Relaxed structures: Cs2Ge3Te5

Films of Cs2Ge3Te5 with (010) faces were cut to different thicknesses. Each has the bulk's composition, and bare surfaces. Indices refer to the conventional cell of the ordered crystal (C2/m). The in-plane lattice was held at the bulk's, and all atoms relaxed.

Cs2Ge3Te5 (C2/m), relaxed in r2SCAN+rVV10:
{"group": "C2/m", "cell": {"a": 17.598, "b": 4.328, "c": 11.254, "beta": 118.88}, "sites": [["Cs", "4i", 0.1857, 0, 0.739], ["Ge", "2a", 0, 0, 0], ["Ge", "4i", 0.0451, 0.5, 0.3017], ["Te", "2d", 0, 0.5, 0.5], ["Te", "4i", 0.0937, 0.5, 0.941], ["Te", "4i", 0.1384, 0, 0.2894]]}

The (010) surface of Cs2Ge3Te5 (C2/m), 4.3 Å film, relaxed in r2SCAN:
20
Lattice="15.9983 0.0071 0 -2.1715 11.1471 0 0 0 15.1636" pbc="T T F"
Ge 6.913 5.577 5.903
Te 9.36 3.664 6.074
Te 4.466 7.49 6.074
Cs 11.298 0.069 6.547
Cs 2.529 11.085 6.547
Te -1.086 5.574 6.591
Ge 14.998 2.989 7.312
Ge -1.171 8.165 7.312
Te 1.254 1.718 7.533
Te 12.573 9.436 7.533
Te 5.66 3.859 7.63
Te 8.167 7.295 7.63
Ge 7.914 2.595 7.852
Ge 5.913 8.559 7.852
Te 7.999 0.004 8.572
Cs 11.614 5.515 8.617
Cs 2.213 5.639 8.617
Te 13.551 1.92 9.09
Te 0.275 9.234 9.09
Ge 0 0 9.26

The (010) surface of Cs2Ge3Te5 (C2/m), 4.3 Å film, relaxed in PBEsol:
20
Lattice="15.6787 -0.0151 0 -2.1435 10.9861 0 0 0 15.1636" pbc="T T F"
Ge 6.768 5.485 5.868
Te 9.181 3.628 6.117
Te 4.354 7.343 6.117
Cs 11.031 0.075 6.569
Te -1.072 5.493 6.552
Cs 2.504 10.896 6.569
Ge 14.735 2.909 7.282
Ge -1.2 8.062 7.282
Te 1.303 1.664 7.58
Te 5.464 3.822 7.584
Te 8.071 7.149 7.584
Te 12.232 9.307 7.58
Ge 7.711 2.562 7.882
Ge 5.824 8.409 7.882
Te 7.839 -0.008 8.611
Cs 11.415 5.396 8.594
Cs 2.12 5.575 8.594
Te 13.265 1.842 9.047
Te 0.27 9.129 9.047
Ge 0 0 9.296

The (010) surface of Cs2Ge3Te5 (C2/m), 4.3 Å film, relaxed in r2SCAN+rVV10:
20
Lattice="15.6562 0.1024 0 -2.0586 11.0653 0 0 0 15.1636" pbc="T T F"
Ge 6.799 5.584 5.833
Te 9.25 3.699 6.045
Te 4.348 7.469 6.045
Cs 11.068 0.128 6.496
Cs 2.529 11.04 6.496
Te -1.029 5.533 6.605
Ge 14.655 3.054 7.343
Ge -1.057 8.113 7.343
Te 1.257 1.712 7.61
Te 5.542 3.872 7.553
Te 8.055 7.296 7.553
Te 12.341 9.456 7.61
Ge 7.8 2.632 7.821
Ge 5.797 8.536 7.821
Te 7.828 0.051 8.559
Cs 2.211 5.609 8.668
Cs 11.387 5.558 8.668
Te 13.205 1.987 9.119
Te 0.393 9.18 9.119
Ge 0 0 9.331

The (010) surface of Cs2Ge3Te5 (C2/m), 6.5 Å film, relaxed in r2SCAN:
30
Lattice="15.9983 0.0071 0 -2.1715 11.1471 0 0 0 17.3272" pbc="T T F"
Te -1.086 5.574 5.951
Cs 11.128 0.226 6.253
Cs 2.698 10.928 6.253
Ge 15.035 2.902 6.427
Ge -1.209 8.252 6.427
Te 9.293 3.709 6.518
Te 4.534 7.445 6.518
Te 1.332 1.803 6.784
Ge 6.913 5.577 6.818
Te 12.495 9.351 6.784
Ge 0 0 8.664
Te 7.999 0.004 8.664
Te 13.779 1.991 8.664
Ge 8.247 2.751 8.664
Te 5.745 3.828 8.664
Cs 1.843 5.396 8.664
Cs 11.984 5.758 8.664
Te 8.082 7.326 8.664
Ge 5.58 8.404 8.664
Te 0.048 9.163 8.664
Te 1.332 1.803 10.544
Ge 6.913 5.577 10.509
Te 12.495 9.351 10.544
Te 9.293 3.709 10.809
Te 4.534 7.445 10.809
Ge 15.035 2.902 10.9
Ge -1.209 8.252 10.9
Cs 11.128 0.226 11.074
Cs 2.698 10.928 11.074
Te -1.086 5.574 11.376

The (010) surface of Cs2Ge3Te5 (C2/m), 6.5 Å film, relaxed in PBEsol:
30
Lattice="15.6787 -0.0151 0 -2.1435 10.9861 0 0 0 17.3272" pbc="T T F"
Te -1.072 5.493 5.979
Cs 10.873 0.228 6.303
Cs 2.662 10.743 6.303
Ge 14.74 2.818 6.432
Ge -1.205 8.153 6.432
Te 9.122 3.67 6.527
Te 4.414 7.301 6.527
Te 1.362 1.765 6.85
Ge 6.768 5.485 6.858
Te 12.173 9.206 6.85
Ge 0 0 8.664
Te 7.839 -0.008 8.664
Te 13.486 1.908 8.664
Ge 8.064 2.714 8.664
Te 5.557 3.742 8.664
Cs 1.767 5.332 8.664
Cs 11.768 5.639 8.664
Te 7.978 7.229 8.664
Ge 5.471 8.257 8.664
Te 0.049 9.063 8.664
Te 1.362 1.765 10.477
Ge 6.768 5.485 10.47
Te 12.173 9.206 10.477
Te 9.122 3.67 10.8
Te 4.414 7.301 10.8
Ge 14.74 2.818 10.895
Ge -1.205 8.153 10.895
Cs 10.873 0.228 11.025
Cs 2.662 10.743 11.025
Te -1.072 5.493 11.348

The (010) surface of Cs2Ge3Te5 (C2/m), 6.5 Å film, relaxed in r2SCAN+rVV10:
30
Lattice="15.6562 0.1024 0 -2.0586 11.0653 0 0 0 17.3272" pbc="T T F"
Te -1.029 5.533 5.939
Cs 10.887 0.204 6.261
Cs 2.71 10.964 6.261
Ge 14.685 2.968 6.427
Ge -1.087 8.2 6.427
Te 9.172 3.726 6.517
Te 4.425 7.442 6.517
Te 1.328 1.793 6.797
Ge 6.799 5.584 6.825
Te 12.269 9.375 6.797
Ge 0 0 8.664
Te 7.828 0.051 8.664
Te 13.434 2.065 8.664
Ge 8.128 2.782 8.664
Te 5.623 3.834 8.664
Cs 1.822 5.354 8.664
Cs 11.775 5.814 8.664
Te 7.975 7.334 8.664
Ge 5.47 8.385 8.664
Te 0.163 9.103 8.664
Te 1.328 1.793 10.53
Ge 6.799 5.584 10.502
Te 12.269 9.375 10.53
Te 9.172 3.726 10.81
Te 4.425 7.442 10.81
Ge 14.685 2.968 10.901
Ge -1.087 8.2 10.901
Cs 10.887 0.204 11.066
Cs 2.71 10.964 11.066
Te -1.029 5.533 11.388

The (010) surface of Cs2Ge3Te5 (C2/m), 8.7 Å film, relaxed in r2SCAN:
40
Lattice="15.9983 0.0071 0 -2.1715 11.1471 0 0 0 19.4908" pbc="T T F"
Te -1.086 5.574 6.008
Te 9.147 3.431 6.253
Te 4.679 7.723 6.253
Cs 4.971 0.219 6.444
Cs 8.856 10.935 6.444
Ge 6.913 5.577 6.483
Ge 14.987 2.881 6.562
Ge -1.16 8.273 6.562
Te 1.35 1.862 7.036
Te 12.477 9.292 7.036
Cs 2.054 5.559 8.141
Cs 11.773 5.595 8.141
Te 5.692 3.94 8.319
Te 8.135 7.214 8.319
Ge 8.037 2.698 8.431
Ge 5.79 8.456 8.431
Ge 0 0 8.71
Te 13.678 1.945 8.755
Te 0.148 9.209 8.755
Te 7.999 0.004 8.943
Te -1.086 5.574 10.548
Te 9.233 3.639 10.735
Te 4.593 7.515 10.735
Ge 6.913 5.577 10.781
Ge 14.875 2.886 11.06
Ge -1.048 8.268 11.06
Te 1.221 1.637 11.172
Te 12.606 9.517 11.172
Cs 4.859 0.018 11.35
Cs 8.968 11.136 11.35
Te 5.564 3.715 12.454
Te 8.263 7.44 12.454
Ge 7.925 2.703 12.929
Ge 5.902 8.451 12.929
Ge 0 0 13.008
Cs 1.942 5.358 13.047
Cs 11.884 5.796 13.047
Te 13.764 2.153 13.238
Te 0.062 9.001 13.238
Te 7.999 0.004 13.482

The (010) surface of Cs2Ge3Te5 (C2/m), 8.7 Å film, relaxed in PBEsol:
40
Lattice="15.6787 -0.0151 0 -2.1435 10.9861 0 0 0 19.4908" pbc="T T F"
Te -1.072 5.493 5.983
Te 8.819 3.221 6.308
Te 4.716 7.75 6.308
Ge 14.72 2.798 6.514
Ge -1.185 8.173 6.514
Cs 5.023 0.364 6.612
Ge 6.768 5.485 6.629
Cs 8.512 10.607 6.612
Te 1.408 1.894 7.113
Te 12.127 9.077 7.113
Cs 11.491 5.368 7.983
Cs 2.044 5.603 7.983
Te 5.505 3.956 8.528
Te 8.031 7.015 8.528
Ge 7.836 2.64 8.59
Ge 5.699 8.331 8.59
Ge 0 0 8.697
Te 13.371 1.813 8.681
Te 0.164 9.158 8.681
Te 7.839 -0.008 9.227
Te -1.072 5.493 10.263
Te 9.075 3.657 10.809
Ge 6.768 5.485 10.794
Te 4.46 7.314 10.809
Ge 14.61 2.83 10.901
Ge -1.075 8.141 10.901
Te 1.263 1.53 10.962
Te 12.272 9.441 10.962
Cs 10.955 0.102 11.507
Cs 2.58 10.869 11.507
Te 5.36 3.592 12.378
Te 8.175 7.379 12.378
Ge 0 0 12.862
Cs 1.744 5.122 12.879
Cs 11.791 5.849 12.879
Ge 7.726 2.672 12.976
Ge 5.809 8.299 12.976
Te 13.627 2.249 13.183
Te -0.092 8.722 13.183
Te 7.839 -0.008 13.508

The (010) surface of Cs2Ge3Te5 (C2/m), 8.7 Å film, relaxed in r2SCAN+rVV10:
40
Lattice="15.6562 0.1024 0 -2.0586 11.0653 0 0 0 19.4908" pbc="T T F"
Te -1.029 5.533 6.01
Te 9.005 3.419 6.257
Te 4.592 7.749 6.257
Cs 4.893 0.302 6.458
Ge 6.799 5.584 6.496
Cs 8.704 10.865 6.458
Ge 14.658 2.945 6.57
Ge -1.061 8.223 6.57
Te 1.363 1.865 7.094
Te 12.235 9.302 7.094
Cs 2.055 5.54 8.157
Cs 11.542 5.628 8.157
Te 5.572 3.973 8.35
Te 8.025 7.195 8.35
Ge 7.912 2.726 8.453
Ge 5.685 8.441 8.453
Ge 0 0 8.744
Te 13.335 2.009 8.762
Te 0.263 9.159 8.762
Te 7.828 0.051 8.99
Te -1.029 5.533 10.5
Te 9.12 3.678 10.728
Ge 6.799 5.584 10.747
Te 4.478 7.49 10.728
Ge 14.543 2.96 11.038
Ge -0.945 8.208 11.038
Te 1.227 1.611 11.141
Te 12.371 9.557 11.141
Cs 4.744 0.044 11.334
Cs 8.854 11.124 11.334
Te 5.436 3.718 12.396
Te 8.162 7.449 12.396
Ge 7.796 2.742 12.92
Ge 5.801 8.426 12.92
Ge 0 0 12.995
Cs 1.905 5.281 13.033
Cs 11.692 5.886 13.033
Te 13.45 2.267 13.233
Te 0.148 8.9 13.233
Te 7.828 0.051 13.48
